AsS5F (P1)

The starting structure is a calculated one from the Alexandria database (agm005786030).

We optimised the atoms and lattice with plane-wave rVV10 in our DFT code. For comparison we relaxed it with the hybrid HSE06+D3(BJ) (our DFT code) and BEEF-vdW (VASP).

Computing times, on virtual CPUs of a shared AMD EPYC server
Method | k-points | One run
rVV10 (our DFT code) | 6×6×3 | 36 s on 1 CPU
BEEF-vdW (VASP) | 6×6×3 | not given
HSE06+D3(BJ) (our DFT code) | 4×4×2 | 77 s on 1 CPU
One run is the wall time to compute the 7-atom cell from scratch, at fixed geometry with those k-points, plus any analysis of its bands, orbitals and charges, which differs between methods. Semilocal runs correct the energies, forces and stresses of HSE06+D3(BJ) (our DFT code) for a coarse k-mesh, and a single run's time leaves them out.

The formation energy's elemental references include the S8 molecule. HSE06+D3(BJ) (our DFT code): In tests on layered crystals, this functional made a layer's own lattice about 1% too small, and put the layers about 3% too close. BEEF-vdW is a GGA with nonlocal correlation for dispersion forces, fitted with surface chemistry in mind. BEEF-vdW typically makes a semiconductor's gap 0.9 eV too narrow. The HSE06+D3(BJ) k-mesh is coarse, which can put its gap about 0.05 eV off. The geometry comes from the rVV10 functional, which tends to make lattice constants too large, by up to about 3%.

The crystal is triclinic (P1). Its primitive cell in fractional coordinates:
a, b, c = 4.538, 4.489, 8.369 Å; α, β, γ = 100.59°, 100.97°, 96.59°
F 0.468 0.8736 0.0415
S 0.1011 0.2237 0.788
S 0.9591 0.7275 0.3453
S 0.3539 0.7235 0.5238
S 0.6118 0.4353 0.3995
S 0.8106 0.5105 0.8696
As 0.0928 0.9973 0.0128

Band gap (eV): rVV10 gives 0.74, HSE06+D3(BJ) gives 1.78, BEEF-vdW gives 1.35
Formation energy (eV/atom): rVV10 gives −0.477, HSE06+D3(BJ) gives −0.460, BEEF-vdW gives −0.435
Volume per atom (Å³): rVV10 gives 23.22, HSE06+D3(BJ) gives 22.39, BEEF-vdW gives 26.92
Bulk modulus (GPa): rVV10 gives 18, HSE06+D3(BJ) gives 19
Harmonic-mean electron mass (m_e): rVV10 gives 0.779, HSE06+D3(BJ) gives 0.671

In rVV10 the gap is indirect; the valence edge is mainly S p; the conduction edge is mainly S p. r2SCAN+D3(BJ) in our DFT code has no result, as its relaxation didn't settle in 14 steps. The machine-learned potential SevenNet-0+D3(BJ) has no result, as it relaxes the crystal to another structure. The cohesive energies that follow leave out zero-point motion and spin-orbit coupling. Auxiliary-field quantum Monte Carlo (AFQMC, in our DFT code with VASP) gives a cohesive energy of 3.03 ± 0.10 eV/atom at the rVV10 geometry, while PBEsol gives 3.42, r2SCAN gives 2.99, Hartree-Fock gives 1.10 and the RPA on Hartree-Fock's orbitals gives 2.54.

At 0 K, rVV10 finds no imaginary vibration at the zone centre.